Relaxed structures: TaW3C2

Biaxial strain was applied to TaW3C2 in the (10-10) plane. Positive strain is tensile. Indices refer to the conventional cell of the ordered crystal (P63/mmc). The atoms and the rest of the lattice relaxed, so that the only stress is the imposed one.

TaW3C2 (P63/mmc), -0.75% biaxial strain in the (10-10) plane, relaxed in PBEsol (GPAW):
{"group": "Cmcm", "cell": {"a": 2.98, "b": 5.243, "c": 19.424}, "sites": [["C", "8f", 0, 0.3322, 0.0672], ["Ta", "4c", 0, 0.0156, 0.75], ["W", "4a", 0, 0, 0], ["W", "8f", 0, 0.3341, 0.6275]]}

TaW3C2 (P63/mmc), -1.5% biaxial strain in the (10-10) plane, relaxed in PBEsol (GPAW):
{"group": "Cmcm", "cell": {"a": 2.958, "b": 5.287, "c": 19.277}, "sites": [["C", "8f", 0, 0.331, 0.0675], ["Ta", "4c", 0, 0.026, 0.75], ["W", "4a", 0, 0, 0], ["W", "8f", 0, 0.3356, 0.6279]]}

TaW3C2 (P63/mmc), -2.25% biaxial strain in the (10-10) plane, relaxed in PBEsol (GPAW):
{"group": "Cmcm", "cell": {"a": 2.935, "b": 5.336, "c": 19.13}, "sites": [["C", "8f", 0, 0.3297, 0.0677], ["Ta", "4c", 0, 0.0333, 0.75], ["W", "4a", 0, 0, 0], ["W", "8f", 0, 0.3377, 0.6285]]}

TaW3C2 (P63/mmc), -2.25% biaxial strain in the (10-10) plane, other dimensions held, relaxed in PBEsol (GPAW):
{"group": "Cmcm", "cell": {"a": 2.935, "b": 5.201, "c": 19.13}, "sites": [["C", "8f", 0, 0.3315, 0.0677], ["Ta", "4c", 0, 0.0215, 0.75], ["W", "4a", 0, 0, 0], ["W", "8f", 0, 0.3352, 0.6288]]}
